Relaxed structures: MgYPd

Films of MgYPd with (001) faces were cut to different thicknesses. Each has the bulk's composition, and bare surfaces. Indices refer to the conventional cell of the ordered crystal (Pnma). The in-plane lattice was held at the bulk's, and all atoms relaxed.

The (001) surface of MgYPd (Pnma), 4.3 Å film, relaxed in r2SCAN:
6
Lattice="7.1484 0 0 0 4.2042 0 0 0 16.0595" pbc="T T F"
Y 4.177 3.153 6.734
Mg 0.661 1.051 6.823
Pd 5.43 1.051 8.018
Pd 1.718 3.153 8.041
Mg 6.487 3.153 9.237
Y 2.971 1.051 9.326

The (001) surface of MgYPd (Pnma), 4.3 Å film, relaxed in PBEsol:
6
Lattice="7.0793 0 0 0 4.1691 0 0 0 16.0595" pbc="T T F"
Y 4.122 3.127 6.731
Mg 0.677 1.042 6.809
Pd 5.37 1.042 7.994
Pd 1.71 3.127 8.066
Y 2.958 1.042 9.328
Mg 6.402 3.127 9.251

The (001) surface of MgYPd (Pnma), 8.6 Å film, relaxed in r2SCAN:
12
Lattice="7.1484 0 0 0 4.2042 0 0 0 20.3378" pbc="T T F"
Y 3.478 3.153 6.61
Pd 5.266 1.051 7.2
Mg 0.912 1.051 7.407
Mg 6.188 3.153 8.55
Pd 1.804 3.153 8.977
Y 3.797 1.051 9.564
Y 0.223 1.051 10.774
Pd 5.379 3.153 11.361
Mg 2.614 3.153 11.787
Mg 4.486 1.051 12.931
Pd 1.691 1.051 13.138
Y 7.052 3.153 13.728

The (001) surface of MgYPd (Pnma), 8.6 Å film, relaxed in PBEsol:
12
Lattice="7.0793 0 0 0 4.1691 0 0 0 20.3378" pbc="T T F"
Y 3.439 3.127 6.652
Pd 5.202 1.042 7.215
Mg 0.903 1.042 7.406
Mg 6.126 3.127 8.572
Pd 1.799 3.127 8.996
Y 3.769 1.042 9.578
Y 0.229 1.042 10.76
Pd 5.339 3.127 11.342
Mg 2.587 3.127 11.766
Mg 4.443 1.042 12.932
Pd 1.662 1.042 13.123
Y 6.978 3.127 13.686

The (001) surface of MgYPd (Pnma), 12.8 Å film, relaxed in r2SCAN:
18
Lattice="7.1484 0 0 0 4.2042 0 0 0 24.6161" pbc="T T F"
Y 3.543 3.153 6.622
Pd 5.33 1.051 7.191
Mg 0.977 1.051 7.407
Mg 6.272 3.153 8.542
Pd 1.864 3.153 8.97
Y 3.885 1.051 9.578
Y 0.289 1.051 10.786
Pd 5.386 3.153 11.269
Mg 2.602 3.153 11.78
Mg 4.546 1.051 12.837
Pd 1.762 1.051 13.348
Y 6.86 3.153 13.83
Y 3.264 3.153 15.038
Pd 5.284 1.051 15.646
Mg 0.876 1.051 16.074
Mg 6.171 3.153 17.21
Pd 1.818 3.153 17.425
Y 3.605 1.051 17.994

The (001) surface of MgYPd (Pnma), 12.8 Å film, relaxed in PBEsol:
18
Lattice="7.0793 0 0 0 4.1691 0 0 0 24.6161" pbc="T T F"
Y 3.509 3.127 6.677
Pd 5.271 1.042 7.229
Mg 0.969 1.042 7.427
Mg 6.207 3.127 8.587
Pd 1.857 3.127 9.006
Y 3.845 1.042 9.606
Y 0.283 1.042 10.8
Pd 5.344 3.127 11.275
Mg 2.569 3.127 11.778
Mg 4.51 1.042 12.838
Pd 1.736 1.042 13.341
Y 6.796 3.127 13.816
Y 3.235 3.127 15.01
Pd 5.222 1.042 15.61
Mg 0.872 1.042 16.029
Mg 6.11 3.127 17.189
Pd 1.809 3.127 17.387
Y 3.57 1.042 17.939

The (001) surface of MgYPd (Pnma), 17.1 Å film, relaxed in r2SCAN:
24
Lattice="7.1484 0 0 0 4.2042 0 0 0 28.8945" pbc="T T F"
Y 3.505 3.153 6.611
Pd 5.293 1.051 7.17
Mg 0.939 1.051 7.386
Mg 6.235 3.153 8.523
Pd 1.823 3.153 8.95
Y 3.848 1.051 9.563
Y 0.257 1.051 10.771
Pd 5.358 3.153 11.237
Mg 2.57 3.153 11.773
Mg 4.504 1.051 12.819
Pd 1.74 1.051 13.348
Y 6.818 3.153 13.835
Y 3.244 3.153 15.059
Pd 5.314 1.051 15.546
Mg 0.93 1.051 16.075
Mg 6.145 3.153 17.122
Pd 1.784 3.153 17.657
Y 3.831 1.051 18.123
Y 0.274 1.051 19.332
Pd 5.397 3.153 19.945
Mg 2.661 3.153 20.371
Mg 4.513 1.051 21.509
Pd 1.719 1.051 21.724
Y 7.079 3.153 22.284

The (001) surface of MgYPd (Pnma), 17.1 Å film, relaxed in PBEsol:
24
Lattice="7.0793 0 0 0 4.1691 0 0 0 28.8945" pbc="T T F"
Y 3.474 3.127 6.682
Pd 5.235 1.042 7.227
Mg 0.932 1.042 7.427
Mg 6.171 3.127 8.588
Pd 1.817 3.127 9.006
Y 3.806 1.042 9.608
Y 0.25 1.042 10.805
Pd 5.312 3.127 11.264
Mg 2.537 3.127 11.792
Mg 4.469 1.042 12.841
Pd 1.715 1.042 13.36
Y 6.759 3.127 13.839
Y 3.22 3.127 15.056
Pd 5.254 1.042 15.534
Mg 0.929 1.042 16.053
Mg 6.077 3.127 17.102
Pd 1.773 3.127 17.63
Y 3.79 1.042 18.09
Y 0.267 1.042 19.286
Pd 5.356 3.127 19.888
Mg 2.631 3.127 20.306
Mg 4.472 1.042 21.468
Pd 1.695 1.042 21.668
Y 7.013 3.127 22.212
